Relaxed structures: FeV2S6

A uniaxial stress strained FeV2S6 along [010]. Positive strain is tensile. Indices refer to the conventional cell of the ordered crystal (C2/m). The atoms and the rest of the lattice relaxed, so that the only stress is the imposed one.

FeV2S6 (C2/m), relaxed in r2SCAN+D3(BJ) (VASP):
{"group": "C2/m", "cell": {"a": 14.828, "b": 3.181, "c": 6.884, "beta": 110.63}, "sites": [["Fe", "2a", 0, 0, 0], ["S", "4i", 0.0067, 0.5, 0.7654], ["S", "4i", 0.1618, 0, 0.0689], ["S", "4i", 0.1735, 0, 0.5643], ["V", "4i", 0.1477, 0.5, 0.2959]]}

FeV2S6 (C2/m), -1% uniaxial strain along [010], relaxed in r2SCAN+D3(BJ) (VASP):
{"group": "C2/m", "cell": {"a": 14.855, "b": 3.15, "c": 6.904, "beta": 110.73}, "sites": [["Fe", "2a", 0, 0, 0], ["S", "4i", 0.0065, 0.5, 0.765], ["S", "4i", 0.1616, 0, 0.0685], ["S", "4i", 0.1735, 0, 0.5653], ["V", "4i", 0.1478, 0.5, 0.2964]]}

FeV2S6 (C2/m), -1% uniaxial strain along [010], relaxed in rev-vdW-DF2 (VASP):
{"group": "C2/m", "cell": {"a": 14.805, "b": 3.136, "c": 6.933, "beta": 111.16}, "sites": [["Fe", "2a", 0, 0, 0], ["S", "4i", 0.0084, 0.5, 0.7663], ["S", "4i", 0.1634, 0, 0.0678], ["S", "4i", 0.1723, 0, 0.5655], ["V", "4i", 0.1479, 0.5, 0.2956]]}

FeV2S6 (C2/m), +1% uniaxial strain along [010], relaxed in r2SCAN+D3(BJ) (VASP):
{"group": "C2/m", "cell": {"a": 14.784, "b": 3.214, "c": 6.846, "beta": 110.32}, "sites": [["Fe", "2a", 0, 0, 0], ["S", "4i", 0.0079, 0.5, 0.7663], ["S", "4i", 0.1623, 0, 0.0709], ["S", "4i", 0.1732, 0, 0.5632], ["V", "4i", 0.1465, 0.5, 0.2963]]}

FeV2S6 (C2/m), +1% uniaxial strain along [010], relaxed in rev-vdW-DF2 (VASP):
{"group": "C2/m", "cell": {"a": 14.749, "b": 3.199, "c": 6.886, "beta": 110.93}, "sites": [["Fe", "2a", 0, 0, 0], ["S", "4i", 0.0083, 0.5, 0.7668], ["S", "4i", 0.1637, 0, 0.067], ["S", "4i", 0.1723, 0, 0.5633], ["V", "4i", 0.1479, 0.5, 0.2933]]}

FeV2S6 (C2/m), +2% uniaxial strain along [010], relaxed in r2SCAN+D3(BJ) (VASP):
{"group": "C2/m", "cell": {"a": 14.749, "b": 3.245, "c": 6.816, "beta": 110.07}, "sites": [["Fe", "2a", 0, 0, 0], ["S", "4i", 0.0089, 0.5, 0.7672], ["S", "4i", 0.1627, 0, 0.0726], ["S", "4i", 0.173, 0, 0.5618], ["V", "4i", 0.1456, 0.5, 0.2961]]}

FeV2S6 (C2/m), +2% uniaxial strain along [010], relaxed in rev-vdW-DF2 (VASP):
{"group": "C2/m", "cell": {"a": 14.718, "b": 3.231, "c": 6.853, "beta": 110.75}, "sites": [["Fe", "2a", 0, 0, 0], ["S", "4i", 0.0086, 0.5, 0.767], ["S", "4i", 0.1639, 0, 0.0672], ["S", "4i", 0.1723, 0, 0.5625], ["V", "4i", 0.1476, 0.5, 0.2927]]}

FeV2S6 (C2/m), +2% uniaxial strain along [010], other dimensions held, relaxed in r2SCAN+D3(BJ) (VASP):
{"group": "C2/m", "cell": {"a": 14.826, "b": 3.245, "c": 6.881, "beta": 110.64}, "sites": [["Fe", "2a", 0, 0, 0], ["S", "4i", 0.0085, 0.5, 0.769], ["S", "4i", 0.1624, 0, 0.0745], ["S", "4i", 0.1731, 0, 0.5603], ["V", "4i", 0.1457, 0.5, 0.2962]]}

FeV2S6 (C2/m), +2% uniaxial strain along [010], other dimensions held, relaxed in rev-vdW-DF2 (VASP):
{"group": "C2/m", "cell": {"a": 14.774, "b": 3.231, "c": 6.912, "beta": 111.06}, "sites": [["Fe", "2a", 0, 0, 0], ["S", "4i", 0.0084, 0.5, 0.7687], ["S", "4i", 0.1638, 0, 0.0685], ["S", "4i", 0.1724, 0, 0.5608], ["V", "4i", 0.1477, 0.5, 0.2924]]}
